Relaxed structures: In5Al3As8

In In5Al3As8, every As atom was replaced by N, P or Sb. Each began in the structure of In5Al3As8, and the atoms and the lattice relaxed within its symmetry.

In5Al3As8 (Cm), relaxed in HSE06 (our DFT code):
{"group": "Cm", "cell": {"a": 27.549, "b": 4.2, "c": 7.281, "beta": 95.11}, "sites": [["Al", "2a", 0.0921, 0.5, 0.5358], ["Al", "2a", 0.2192, 0.5, 0.9026], ["Al", "2a", 0.4702, 0.5, 0.6554], ["As", "2a", 0.0017, 0.5, 0.5189], ["As", "2a", 0.1185, 0, 0.3868], ["As", "2a", 0.1293, 0.5, 0.8591], ["As", "2a", 0.2458, 0.5, 0.2365], ["As", "2a", 0.2487, 0, 0.7614], ["As", "2a", 0.376, 0, 0.1277], ["As", "2a", 0.3801, 0.5, 0.6235], ["As", "2a", 0.4999, 0.5, 0.9845], ["In", "2a", 0.0955, 0, 0.0251], ["In", "2a", 0.2147, 0, 0.4092], ["In", "2a", 0.3418, 0.5, 0.2813], ["In", "2a", 0.3451, 0, 0.7802], ["In", "2a", 0.4713, 0, 0.162]]}

In5Al3As8 (Cm), relaxed in BEEF-vdW (VASP):
{"group": "Cm", "cell": {"a": 27.986, "b": 4.268, "c": 7.4, "beta": 95.12}, "sites": [["Al", "2a", 0.092, 0.5, 0.5369], ["Al", "2a", 0.2192, 0.5, 0.9016], ["Al", "2a", 0.4704, 0.5, 0.6554], ["As", "2a", 0.0019, 0.5, 0.5209], ["As", "2a", 0.1179, 0, 0.3886], ["As", "2a", 0.1297, 0.5, 0.858], ["As", "2a", 0.2454, 0.5, 0.2345], ["As", "2a", 0.2485, 0, 0.7619], ["As", "2a", 0.376, 0, 0.1278], ["As", "2a", 0.3806, 0.5, 0.6232], ["As", "2a", 0.4999, 0.5, 0.9832], ["In", "2a", 0.0957, 0, 0.0253], ["In", "2a", 0.2143, 0, 0.4088], ["In", "2a", 0.3416, 0.5, 0.2813], ["In", "2a", 0.3453, 0, 0.7799], ["In", "2a", 0.4715, 0, 0.1627]]}

In5Al3N8 (Cm), relaxed in HSE06 (our DFT code):
{"group": "Cm", "cell": {"a": 22.008, "b": 3.344, "c": 5.833, "beta": 95.06}, "sites": [["Al", "2a", 0.0906, 0.5, 0.5374], ["Al", "2a", 0.2184, 0.5, 0.9014], ["Al", "2a", 0.4724, 0.5, 0.6593], ["In", "2a", 0.0967, 0, 0.0189], ["In", "2a", 0.2118, 0, 0.4132], ["In", "2a", 0.3408, 0.5, 0.2833], ["In", "2a", 0.3464, 0, 0.7796], ["In", "2a", 0.4724, 0, 0.1668], ["N", "2a", 0.0034, 0.5, 0.5334], ["N", "2a", 0.1135, 0, 0.3944], ["N", "2a", 0.1323, 0.5, 0.8411], ["N", "2a", 0.2425, 0.5, 0.2237], ["N", "2a", 0.2471, 0, 0.7722], ["N", "2a", 0.3764, 0, 0.1289], ["N", "2a", 0.3855, 0.5, 0.6227], ["N", "2a", 0.5, 0.5, 0.9737]]}

In5Al3N8 (Cm), relaxed in PBEsol (our DFT code):
{"group": "Cm", "cell": {"a": 22.035, "b": 3.348, "c": 5.839, "beta": 95.02}, "sites": [["Al", "2a", 0.0276, 0, 0.3416], ["Al", "2a", 0.2815, 0, 0.0991], ["Al", "2a", 0.4094, 0, 0.463], ["In", "2a", 0.0275, 0.5, 0.8328], ["In", "2a", 0.1538, 0.5, 0.2207], ["In", "2a", 0.1594, 0, 0.7162], ["In", "2a", 0.2882, 0.5, 0.5865], ["In", "2a", 0.4032, 0.5, 0.9806], ["N", "2a", 0.0001, 0, 0.0267], ["N", "2a", 0.1144, 0, 0.3774], ["N", "2a", 0.1235, 0.5, 0.8711], ["N", "2a", 0.253, 0.5, 0.2271], ["N", "2a", 0.2576, 0, 0.7766], ["N", "2a", 0.3677, 0, 0.1596], ["N", "2a", 0.3866, 0.5, 0.6051], ["N", "2a", 0.4966, 0, 0.466]]}

In5Al3N8 (Cm), relaxed in BEEF-vdW (VASP):
{"group": "Cm", "cell": {"a": 22.328, "b": 3.386, "c": 5.925, "beta": 95.16}, "sites": [["Al", "2a", 0.0274, 0, 0.3409], ["Al", "2a", 0.2819, 0, 0.0999], ["Al", "2a", 0.4095, 0, 0.4613], ["In", "2a", 0.0273, 0.5, 0.8327], ["In", "2a", 0.1537, 0.5, 0.2209], ["In", "2a", 0.1592, 0, 0.7166], ["In", "2a", 0.2883, 0.5, 0.5875], ["In", "2a", 0.4032, 0.5, 0.9797], ["N", "2a", 0.0001, 0, 0.0285], ["N", "2a", 0.1137, 0, 0.3774], ["N", "2a", 0.1235, 0.5, 0.8716], ["N", "2a", 0.2535, 0.5, 0.2263], ["N", "2a", 0.2578, 0, 0.7798], ["N", "2a", 0.3675, 0, 0.1605], ["N", "2a", 0.387, 0.5, 0.6023], ["N", "2a", 0.4963, 0, 0.4639]]}

In5Al3P8 (Cm), relaxed in PBEsol (our DFT code):
{"group": "Cm", "cell": {"a": 26.505, "b": 4.046, "c": 7.001, "beta": 95.04}, "sites": [["Al", "2a", 0.092, 0.5, 0.5354], ["Al", "2a", 0.2193, 0.5, 0.9026], ["Al", "2a", 0.4703, 0.5, 0.6551], ["In", "2a", 0.0957, 0, 0.0244], ["In", "2a", 0.2144, 0, 0.4098], ["In", "2a", 0.3417, 0.5, 0.2816], ["In", "2a", 0.3452, 0, 0.7801], ["In", "2a", 0.4714, 0, 0.1623], ["P", "2a", 0.0017, 0.5, 0.5197], ["P", "2a", 0.1182, 0, 0.387], ["P", "2a", 0.1296, 0.5, 0.8579], ["P", "2a", 0.2456, 0.5, 0.2364], ["P", "2a", 0.2486, 0, 0.7623], ["P", "2a", 0.376, 0, 0.128], ["P", "2a", 0.3803, 0.5, 0.6236], ["P", "2a", 0.5, 0.5, 0.9839]]}

In5Al3P8 (Cm), relaxed in r2SCAN (our DFT code):
{"group": "Cm", "cell": {"a": 26.608, "b": 4.057, "c": 7.032, "beta": 95.09}, "sites": [["Al", "2a", 0.0296, 0, 0.3444], ["Al", "2a", 0.2808, 0, 0.0977], ["Al", "2a", 0.408, 0, 0.464], ["In", "2a", 0.0287, 0.5, 0.8378], ["In", "2a", 0.1549, 0.5, 0.22], ["In", "2a", 0.1582, 0, 0.7182], ["In", "2a", 0.2856, 0.5, 0.5907], ["In", "2a", 0.4043, 0.5, 0.975], ["P", "2a", 0, 0, 0.0165], ["P", "2a", 0.1194, 0, 0.3763], ["P", "2a", 0.1241, 0.5, 0.8722], ["P", "2a", 0.2515, 0.5, 0.2378], ["P", "2a", 0.2544, 0, 0.7647], ["P", "2a", 0.3704, 0, 0.1422], ["P", "2a", 0.3819, 0.5, 0.6122], ["P", "2a", 0.4982, 0, 0.4801]]}

In5Al3P8 (Cm), relaxed in BEEF-vdW (VASP):
{"group": "Cm", "cell": {"a": 26.854, "b": 4.092, "c": 7.099, "beta": 95.12}, "sites": [["Al", "2a", 0.0295, 0, 0.3448], ["Al", "2a", 0.2809, 0, 0.098], ["Al", "2a", 0.4081, 0, 0.4632], ["In", "2a", 0.0285, 0.5, 0.8378], ["In", "2a", 0.1548, 0.5, 0.2201], ["In", "2a", 0.1583, 0, 0.7183], ["In", "2a", 0.2858, 0.5, 0.5906], ["In", "2a", 0.4042, 0.5, 0.975], ["P", "2a", 0.0001, 0, 0.0181], ["P", "2a", 0.119, 0, 0.3765], ["P", "2a", 0.124, 0.5, 0.8722], ["P", "2a", 0.2517, 0.5, 0.2368], ["P", "2a", 0.2547, 0, 0.766], ["P", "2a", 0.3701, 0, 0.1432], ["P", "2a", 0.3824, 0.5, 0.6107], ["P", "2a", 0.498, 0, 0.4787]]}

In5Al3Sb8 (Cm), relaxed in PBEsol (our DFT code):
{"group": "Cm", "cell": {"a": 29.55, "b": 4.516, "c": 7.805, "beta": 95.03}, "sites": [["Al", "2a", 0.0303, 0, 0.3458], ["Al", "2a", 0.2805, 0, 0.0973], ["Al", "2a", 0.4075, 0, 0.4646], ["In", "2a", 0.0289, 0.5, 0.8385], ["In", "2a", 0.155, 0.5, 0.2195], ["In", "2a", 0.1581, 0, 0.7189], ["In", "2a", 0.2848, 0.5, 0.5912], ["In", "2a", 0.4048, 0.5, 0.974], ["Sb", "2a", 0.0001, 0, 0.0131], ["Sb", "2a", 0.1211, 0, 0.3764], ["Sb", "2a", 0.1241, 0.5, 0.8723], ["Sb", "2a", 0.2509, 0.5, 0.2411], ["Sb", "2a", 0.2536, 0, 0.7606], ["Sb", "2a", 0.3712, 0, 0.1373], ["Sb", "2a", 0.3805, 0.5, 0.6153], ["Sb", "2a", 0.4986, 0, 0.4842]]}

In5Al3Sb8 (Cm), relaxed in r2SCAN (our DFT code):
{"group": "Cm", "cell": {"a": 29.701, "b": 4.533, "c": 7.847, "beta": 95.07}, "sites": [["Al", "2a", 0.0302, 0, 0.3454], ["Al", "2a", 0.2806, 0, 0.0973], ["Al", "2a", 0.4075, 0, 0.4643], ["In", "2a", 0.029, 0.5, 0.8388], ["In", "2a", 0.1551, 0.5, 0.2196], ["In", "2a", 0.158, 0, 0.7187], ["In", "2a", 0.2847, 0.5, 0.5915], ["In", "2a", 0.4048, 0.5, 0.9735], ["Sb", "2a", 0.0001, 0, 0.0134], ["Sb", "2a", 0.1209, 0, 0.3763], ["Sb", "2a", 0.1242, 0.5, 0.8725], ["Sb", "2a", 0.251, 0.5, 0.2411], ["Sb", "2a", 0.2536, 0, 0.7612], ["Sb", "2a", 0.3713, 0, 0.1374], ["Sb", "2a", 0.3805, 0.5, 0.6147], ["Sb", "2a", 0.4985, 0, 0.4842]]}

In5Al3Sb8 (Cm), relaxed in BEEF-vdW (VASP):
{"group": "Cm", "cell": {"a": 30.204, "b": 4.608, "c": 7.984, "beta": 95.09}, "sites": [["Al", "2a", 0.03, 0, 0.3456], ["Al", "2a", 0.2806, 0, 0.0978], ["Al", "2a", 0.4076, 0, 0.4632], ["In", "2a", 0.0288, 0.5, 0.8385], ["In", "2a", 0.1549, 0.5, 0.2196], ["In", "2a", 0.1582, 0, 0.7188], ["In", "2a", 0.2851, 0.5, 0.5915], ["In", "2a", 0.4047, 0.5, 0.9736], ["Sb", "2a", 0.0001, 0, 0.0148], ["Sb", "2a", 0.1205, 0, 0.3767], ["Sb", "2a", 0.1241, 0.5, 0.8724], ["Sb", "2a", 0.2511, 0.5, 0.2406], ["Sb", "2a", 0.254, 0, 0.7625], ["Sb", "2a", 0.3709, 0, 0.1381], ["Sb", "2a", 0.381, 0.5, 0.6135], ["Sb", "2a", 0.4983, 0, 0.4829]]}

In5Al3P8 (Cm), held on the lattice of In5Al3As8, relaxed in HSE06 (our DFT code):
{"group": "Cm", "cell": {"a": 27.549, "b": 4.2, "c": 7.281, "beta": 95.11}, "sites": [["Al", "2a", 0.0921, 0.5, 0.5367], ["Al", "2a", 0.2186, 0.5, 0.9033], ["Al", "2a", 0.4704, 0.5, 0.6569], ["In", "2a", 0.0952, 0, 0.0257], ["In", "2a", 0.215, 0, 0.4076], ["In", "2a", 0.3427, 0.5, 0.2813], ["In", "2a", 0.345, 0, 0.7808], ["In", "2a", 0.4708, 0, 0.1594], ["P", "2a", 0.0019, 0.5, 0.5177], ["P", "2a", 0.119, 0, 0.3879], ["P", "2a", 0.1289, 0.5, 0.8599], ["P", "2a", 0.2464, 0.5, 0.2355], ["P", "2a", 0.2482, 0, 0.7613], ["P", "2a", 0.3758, 0, 0.1271], ["P", "2a", 0.3802, 0.5, 0.6246], ["P", "2a", 0.4999, 0.5, 0.9843]]}

In5Al3P8 (Cm), held on the lattice of In5Al3As8, relaxed in PBEsol (our DFT code):
{"group": "Cm", "cell": {"a": 27.456, "b": 4.194, "c": 7.253, "beta": 95.03}, "sites": [["Al", "2a", 0.0296, 0, 0.3437], ["Al", "2a", 0.2813, 0, 0.0968], ["Al", "2a", 0.4078, 0, 0.4636], ["In", "2a", 0.0292, 0.5, 0.8404], ["In", "2a", 0.155, 0.5, 0.2194], ["In", "2a", 0.1574, 0, 0.7185], ["In", "2a", 0.285, 0.5, 0.5922], ["In", "2a", 0.4047, 0.5, 0.9743], ["P", "2a", 0.0001, 0, 0.0156], ["P", "2a", 0.1199, 0, 0.3754], ["P", "2a", 0.1243, 0.5, 0.8728], ["P", "2a", 0.2518, 0.5, 0.2386], ["P", "2a", 0.2536, 0, 0.7641], ["P", "2a", 0.3711, 0, 0.1401], ["P", "2a", 0.381, 0.5, 0.6122], ["P", "2a", 0.4982, 0, 0.4823]]}

In5Al3P8 (Cm), held on the lattice of In5Al3As8, relaxed in r2SCAN (our DFT code):
{"group": "Cm", "cell": {"a": 27.537, "b": 4.2, "c": 7.278, "beta": 95.09}, "sites": [["Al", "2a", 0.0921, 0.5, 0.5368], ["Al", "2a", 0.2186, 0.5, 0.903], ["Al", "2a", 0.4704, 0.5, 0.6568], ["In", "2a", 0.0953, 0, 0.0258], ["In", "2a", 0.2149, 0, 0.4076], ["In", "2a", 0.3426, 0.5, 0.2814], ["In", "2a", 0.345, 0, 0.7806], ["In", "2a", 0.4708, 0, 0.1597], ["P", "2a", 0.0019, 0.5, 0.5183], ["P", "2a", 0.1188, 0, 0.3884], ["P", "2a", 0.129, 0.5, 0.8594], ["P", "2a", 0.2462, 0.5, 0.2349], ["P", "2a", 0.2481, 0, 0.7616], ["P", "2a", 0.3758, 0, 0.1272], ["P", "2a", 0.3804, 0.5, 0.6245], ["P", "2a", 0.4999, 0.5, 0.9838]]}

In5Al3P8 (Cm), held on the lattice of In5Al3As8, relaxed in BEEF-vdW (VASP):
{"group": "Cm", "cell": {"a": 27.987, "b": 4.269, "c": 7.4, "beta": 95.12}, "sites": [["Al", "2a", 0.092, 0.5, 0.5379], ["Al", "2a", 0.2184, 0.5, 0.9027], ["Al", "2a", 0.4707, 0.5, 0.6571], ["In", "2a", 0.0953, 0, 0.0257], ["In", "2a", 0.2146, 0, 0.4072], ["In", "2a", 0.3427, 0.5, 0.2812], ["In", "2a", 0.3452, 0, 0.7806], ["In", "2a", 0.4709, 0, 0.1594], ["P", "2a", 0.0022, 0.5, 0.5201], ["P", "2a", 0.1183, 0, 0.3902], ["P", "2a", 0.1293, 0.5, 0.8583], ["P", "2a", 0.2459, 0.5, 0.233], ["P", "2a", 0.2478, 0, 0.7626], ["P", "2a", 0.3758, 0, 0.1271], ["P", "2a", 0.381, 0.5, 0.6245], ["P", "2a", 0.4998, 0.5, 0.9822]]}
